Relaxed structures: MnO2

Biaxial strain was applied to MnO2 in the (100) plane. Positive strain is tensile. The atoms and the rest of the lattice relaxed, so that the only stress is the imposed one.

MnO2 (P42/mnm), -0.5% biaxial strain in the (100) plane, spin-polarized, relaxed in PBEsol (GPAW):
{"group": "Pnnm", "cell": {"a": 4.367, "b": 4.423, "c": 2.832}, "sites": [["Mn", "2a", 0, 0, 0], ["O", "4g", 0.2027, 0.8088, 0.5]]}

MnO2 (P42/mnm), -1% biaxial strain in the (100) plane, spin-polarized, relaxed in PBEsol (GPAW):
{"group": "Pnnm", "cell": {"a": 4.345, "b": 4.454, "c": 2.818}, "sites": [["Mn", "2a", 0, 0, 0], ["O", "4g", 0.2082, 0.8133, 0.5]]}

MnO2 (P42/mnm), -1.5% biaxial strain in the (100) plane, spin-polarized, relaxed in PBEsol (GPAW):
{"group": "Pnnm", "cell": {"a": 4.323, "b": 4.481, "c": 2.804}, "sites": [["Mn", "2a", 0, 0, 0], ["O", "4g", 0.2125, 0.8164, 0.5]]}

MnO2 (P42/mnm), -1.5% biaxial strain in the (100) plane, other dimensions held, spin-polarized, relaxed in PBEsol (GPAW):
{"group": "Pnnm", "cell": {"a": 4.323, "b": 4.389, "c": 2.804}, "sites": [["Mn", "2a", 0, 0, 0], ["O", "4g", 0.2084, 0.8125, 0.5]]}
